Relaxed structures: Sn2GeSi

Films of Sn2GeSi with (010) faces were cut to different thicknesses. Hydrogen caps every broken bond. Indices refer to the conventional cell of the ordered crystal (P21/m). On the hexagonal axes of the simpler crystal in which Si and Ge aren't told apart, (010) is of the type {11-20}. The in-plane lattice was held at the bulk's, and all atoms relaxed.

Sn2GeSi (P21/m), relaxed in HSE06 (VASP):
{"group": "P2_1/m", "cell": {"a": 7.415, "b": 4.289, "c": 7.417, "beta": 109.37}, "sites": [["Ge", "2e", 0.1706, 0.75, 0.307], ["Si", "2e", 0.1731, 0.25, 0.8075], ["Sn", "2e", 0.297, 0.75, 0.6858], ["Sn", "2e", 0.298, 0.25, 0.1793]]}

Sn2GeSi (P21/m), relaxed in PBEsol (GPAW):
{"group": "P2_1/m", "cell": {"a": 7.394, "b": 4.283, "c": 7.398, "beta": 109.4}, "sites": [["Ge", "2e", 0.1712, 0.75, 0.3073], ["Si", "2e", 0.1735, 0.25, 0.8076], ["Sn", "2e", 0.2973, 0.75, 0.6863], ["Sn", "2e", 0.298, 0.25, 0.1794]]}

The (010) surface of Sn2GeSi (P21/m), 4.3 Å film, hydrogen-capped, relaxed in HSE06 (VASP):
16
Lattice="7.4169 0.0025 0 -2.4615 6.9946 0 0 0 18.0197" pbc="T T F"
H 1.399 1.55 6.541
H -0.181 5.485 6.568
H 3.807 5.279 6.732
H 4.861 1.702 6.77
Sn 0.581 2.102 7.947
Si 5.582 1.198 7.976
Sn 0.62 4.905 7.973
Ge 3.085 5.808 7.984
Ge 1.87 1.189 10.036
Sn 4.335 2.092 10.046
Si -0.626 5.799 10.044
Sn 4.375 4.895 10.073
H 0.094 5.295 11.249
H 1.148 1.718 11.288
H 5.137 1.512 11.451
H 3.557 5.447 11.478

The (010) surface of Sn2GeSi (P21/m), 4.3 Å film, hydrogen-capped, relaxed in PBEsol (GPAW):
16
Lattice="7.3978 0.0004 0 -2.4572 6.9747 0 0 0 18.0197" pbc="T T F"
H 1.421 1.54 6.555
H -0.203 5.466 6.577
H 4.85 1.716 6.749
H 3.796 5.244 6.705
Si 5.571 1.198 7.969
Sn 0.587 2.096 7.961
Sn 0.611 4.888 7.985
Ge 3.068 5.786 7.978
Ge 1.872 1.189 10.042
Sn 4.329 2.087 10.034
Sn 4.354 4.879 10.058
Si -0.631 5.777 10.051
H 1.144 1.731 11.315
H 0.091 5.26 11.27
H 5.144 1.509 11.443
H 3.52 5.435 11.464

The (010) surface of Sn2GeSi (P21/m), 4.3 Å film, hydrogen-capped, relaxed in r2SCAN (VASP):
16
Lattice="7.4234 0.001 0 -2.465 7.0001 0 0 0 18.0197" pbc="T T F"
H 1.416 1.552 6.552
H -0.191 5.489 6.577
H 3.796 5.276 6.726
H 4.875 1.701 6.76
Si 5.589 1.191 7.966
Sn 0.584 2.102 7.954
Sn 0.614 4.91 7.984
Ge 3.08 5.81 7.981
Ge 1.878 1.192 10.039
Sn 4.344 2.091 10.036
Sn 4.375 4.9 10.065
Si -0.631 5.81 10.053
H 1.163 1.725 11.293
H 0.084 5.3 11.26
H 5.149 1.512 11.443
H 3.543 5.45 11.468

The (010) surface of Sn2GeSi (P21/m), 6.4 Å film, hydrogen-capped, relaxed in HSE06 (VASP):
20
Lattice="7.4169 0.0025 0 -2.4615 6.9946 0 0 0 20.1617" pbc="T T F"
H 1.408 1.535 6.549
H -0.19 5.483 6.586
H 3.808 5.285 6.709
H 4.865 1.709 6.778
Si 5.585 1.196 7.981
Sn 0.591 2.092 7.956
Sn 0.626 4.9 7.983
Ge 3.095 5.804 7.971
Ge 1.858 1.19 10.081
Sn 4.355 2.072 10.081
Sn 4.378 4.899 10.081
Si -0.598 5.783 10.081
Si 5.585 1.196 12.18
Sn 0.591 2.092 12.206
Sn 0.626 4.9 12.179
Ge 3.095 5.804 12.191
H 4.865 1.709 13.384
H 3.808 5.285 13.453
H 1.408 1.535 13.612
H -0.19 5.483 13.576

The (010) surface of Sn2GeSi (P21/m), 6.4 Å film, hydrogen-capped, relaxed in PBEsol (GPAW):
20
Lattice="7.3978 0.0004 0 -2.4572 6.9747 0 0 0 20.1617" pbc="T T F"
H 1.422 1.525 6.554
H -0.204 5.471 6.585
H 3.805 5.248 6.698
H 4.846 1.719 6.769
Si 5.574 1.195 7.985
Sn 0.595 2.087 7.965
Sn 0.616 4.884 7.99
Ge 3.077 5.781 7.978
Ge 1.859 1.193 10.081
Sn 4.349 2.067 10.081
Sn 4.358 4.883 10.081
Si -0.605 5.766 10.081
Si 5.574 1.195 12.177
Sn 0.595 2.087 12.197
Sn 0.616 4.884 12.171
Ge 3.077 5.781 12.184
H 4.846 1.719 13.393
H 3.805 5.248 13.464
H 1.422 1.525 13.608
H -0.204 5.471 13.577

The (010) surface of Sn2GeSi (P21/m), 6.4 Å film, hydrogen-capped, relaxed in r2SCAN (VASP):
20
Lattice="7.4234 0.001 0 -2.465 7.0001 0 0 0 20.1617" pbc="T T F"
H 1.421 1.534 6.552
H -0.194 5.49 6.582
H 3.801 5.285 6.712
H 4.875 1.709 6.776
Si 5.593 1.192 7.978
Sn 0.595 2.091 7.958
Sn 0.619 4.905 7.985
Ge 3.088 5.807 7.974
Ge 1.867 1.193 10.081
Sn 4.365 2.071 10.081
Sn 4.377 4.904 10.081
Si -0.606 5.796 10.081
Si 5.593 1.192 12.183
Sn 0.595 2.091 12.204
Sn 0.619 4.905 12.176
Ge 3.088 5.807 12.188
H 4.875 1.709 13.386
H 3.801 5.285 13.45
H 1.421 1.534 13.61
H -0.194 5.49 13.58

The (010) surface of Sn2GeSi (P21/m), 8.6 Å film, hydrogen-capped, relaxed in HSE06 (VASP):
24
Lattice="7.4169 0.0025 0 -2.4615 6.9946 0 0 0 22.3037" pbc="T T F"
H 1.398 1.548 6.538
H -0.206 5.49 6.597
H 3.794 5.291 6.704
H 4.857 1.721 6.784
Si 5.581 1.204 7.984
Sn 0.588 2.097 7.953
Sn 0.617 4.905 7.991
Ge 3.083 5.812 7.968
Ge 1.854 1.193 10.079
Sn 4.352 2.076 10.091
Sn 4.363 4.909 10.084
Si -0.608 5.786 10.091
Si 5.563 1.211 12.213
Sn 0.593 2.089 12.22
Sn 0.604 4.921 12.213
Ge 3.101 5.804 12.225
Ge 1.872 1.186 14.335
Sn 4.338 2.092 14.313
Si -0.625 5.793 14.319
Sn 4.368 4.9 14.351
H 0.098 5.276 15.52
H 1.161 1.706 15.599
H 5.161 1.507 15.707
H 3.557 5.45 15.765

The (010) surface of Sn2GeSi (P21/m), 8.6 Å film, hydrogen-capped, relaxed in PBEsol (GPAW):
24
Lattice="7.3978 0.0004 0 -2.4572 6.9747 0 0 0 22.3037" pbc="T T F"
H 1.419 1.533 6.548
H -0.225 5.482 6.6
H 3.797 5.248 6.697
H 4.831 1.731 6.777
Si 5.568 1.201 7.985
Sn 0.589 2.092 7.959
Sn 0.607 4.888 7.997
Ge 3.067 5.787 7.974
Ge 1.853 1.199 10.082
Sn 4.347 2.071 10.091
Sn 4.345 4.892 10.086
Si -0.612 5.77 10.095
Si 5.553 1.205 12.209
Sn 0.595 2.083 12.218
Sn 0.594 4.904 12.212
Ge 3.088 5.776 12.222
Ge 1.874 1.188 14.33
Sn 4.334 2.087 14.306
Sn 4.352 4.883 14.344
Si -0.628 5.774 14.319
H 0.11 5.244 15.526
H 1.144 1.727 15.606
H 5.165 1.493 15.704
H 3.522 5.442 15.755

The (010) surface of Sn2GeSi (P21/m), 8.6 Å film, hydrogen-capped, relaxed in r2SCAN (VASP):
24
Lattice="7.4234 0.001 0 -2.465 7.0001 0 0 0 22.3037" pbc="T T F"
H 1.413 1.543 6.539
H -0.213 5.5 6.592
H 3.793 5.282 6.709
H 4.859 1.718 6.78
Sn 0.587 2.095 7.948
Si 5.586 1.195 7.975
Sn 0.609 4.908 7.989
Ge 3.077 5.811 7.968
Ge 1.859 1.199 10.076
Sn 4.362 2.074 10.087
Sn 4.363 4.912 10.085
Si -0.614 5.799 10.091
Si 5.572 1.202 12.213
Sn 0.595 2.089 12.219
Sn 0.597 4.927 12.216
Ge 3.099 5.802 12.228
Ge 1.881 1.19 14.336
Sn 4.349 2.093 14.315
Si -0.628 5.806 14.328
Sn 4.371 4.906 14.356
H 0.099 5.283 15.524
H 1.165 1.719 15.594
H 5.172 1.501 15.711
H 3.545 5.458 15.764
